Relaxed structures: TiCoSi

Biaxial strain was applied to TiCoSi in the (0001) plane. Positive strain is tensile. Indices refer to the conventional cell of the ordered crystal (P-62m). The atoms and the rest of the lattice relaxed, so that the only stress is the imposed one.

TiCoSi (P-62m), -1.5% biaxial strain in the (0001) plane, relaxed in PBEsol (GPAW):
{"group": "P-62m", "cell": {"a": 5.875, "c": 3.739}, "sites": [["Co", "3f", 0, 0.7584, 0], ["Si", "1b", 0, 0, 0.5], ["Si", "2c", "1/3", "2/3", 0], ["Ti", "3g", 0, 0.4395, 0.5]]}

TiCoSi (P-62m), -3% biaxial strain in the (0001) plane, relaxed in PBEsol (GPAW):
{"group": "P-62m", "cell": {"a": 5.785, "c": 3.79}, "sites": [["Co", "3f", 0, 0.759, 0], ["Si", "1b", 0, 0, 0.5], ["Si", "2c", "1/3", "2/3", 0], ["Ti", "3g", 0, 0.445, 0.5]]}

TiCoSi (P-62m), -4.5% biaxial strain in the (0001) plane, relaxed in PBEsol (GPAW):
{"group": "P-62m", "cell": {"a": 5.696, "c": 3.843}, "sites": [["Co", "3f", 0, 0.7595, 0], ["Si", "1b", 0, 0, 0.5], ["Si", "2c", "1/3", "2/3", 0], ["Ti", "3g", 0, 0.451, 0.5]]}

TiCoSi (P-62m), -4.5% biaxial strain in the (0001) plane, other dimensions held, relaxed in PBEsol (GPAW):
{"group": "P-62m", "cell": {"a": 5.696, "c": 3.687}, "sites": [["Co", "3f", 0, 0.7589, 0], ["Si", "1b", 0, 0, 0.5], ["Si", "2c", "1/3", "2/3", 0], ["Ti", "3g", 0, 0.4419, 0.5]]}
